Relaxed structures: HfZr

In HfZr, one Zr atom in 18 was replaced by Sc or Mo. All runs used one cell of 36 atoms, in which the atoms and the lattice relaxed.

Mo substituting for Zr in HfZr (P-6m2), 1 in 18, relaxed in PBE (VASP):
{"group": "P-6m2", "cell": {"a": 9.614, "c": 10.196}, "sites": [["Hf", "6n", 0.1085, 0.2169, 0.245], ["Hf", "6n", 0.1116, 0.5558, 0.2481], ["Hf", "6n", 0.4457, 0.2229, 0.2507], ["Mo", "1a", 0, 0, 0], ["Zr", "1b", 0, 0, 0.5], ["Zr", "1c", "1/3", "2/3", 0], ["Zr", "1d", "1/3", "2/3", 0.5], ["Zr", "1e", "2/3", "1/3", 0], ["Zr", "1f", "2/3", "1/3", 0.5], ["Zr", "6l", 0.3313, 0.0039, 0], ["Zr", "6m", 0.0016, 0.3343, 0.5]]}
